Computed properties of Mg2Cd4SeS3Te2 (P1)

Mg2Cd4SeS3Te2 was built from MgCd2S2Te (Imm2; itself made from CdS by substitution) by replacing 25% of the S by Se in an ordered pattern.

We optimised the atoms and lattice with plane-wave PBEsol in our DFT code. We then ran the hybrid HSE06 (our DFT code) on the result. For comparison we relaxed it with the machine-learned potential PET-OMAD-S.

Computing times, on virtual CPUs of a shared AMD EPYC server
Method | k-points | One run
PBEsol (our DFT code) | 4×4×4 | 2.8 min on 1 CPU
r2SCAN (our DFT code) | 4×4×4 | 1.9 min on 1 CPU
HSE06 (our DFT code) | 2×2×2 | 1.8 min on 1 CPU
PBE0 (VASP) | 2×2×2 | not given
PET-OMAD-S | n/a | under 1 s on 1 CPU
One run is the wall time to compute the 12-atom cell from scratch, at fixed geometry with those k-points, plus any analysis of its bands, orbitals and charges, which differs between methods.

Spin-orbit coupling is left out of the properties listed below, though the crystal holds Te. The formation energy's elemental references include the S8 molecule.

The crystal is triclinic (P1). Its primitive cell in POSCAR format:
Mg2Cd4SeS3Te2
1.0
4.2792 0.0014 -6.0316
4.2791 -0.001 6.0316
-2.1398 -6.4086 -3.0145
Mg Se S Cd Te
2 1 3 4 2
Direct
0.9822 0.5101 0.9857
0.4778 0.0234 0.002
0.8772 0.7892 0.3335
0.3779 0.2908 0.3359
0.3775 0.9585 0.6692
0.8754 0.4545 0.6626
0.499 0.6664 0.358
0.0139 0.178 0.3557
0.0126 0.8146 0.654
0.5095 0.3123 0.6443
0.3751 0.6265 0.9982
0.8719 0.1257 0.0008

Property | Method and value
Band gap (eV) | PBEsol gives 0.99, HSE06 gives 2.02
Formation energy (eV/atom) | PBEsol gives −0.723, PET-OMAD-S gives −0.718
Volume per atom (Å³) | PBEsol gives 27.57, PET-OMAD-S gives 27.58
Bulk modulus (GPa) | PBEsol gives 50, PET-OMAD-S gives 49

In PBEsol the gap is direct in this ordered cell; the valence edge is mainly Te p. PBE0 typically makes a semiconductor's gap 0.5 eV too wide. The hybrid PBE0 in the program VASP disagrees on the band gap, giving 2.69 eV. r2SCAN in our DFT code disagrees on the formation energy, giving −0.926 eV/atom.

At 0 K, PBEsol finds no imaginary vibration at the zone centre.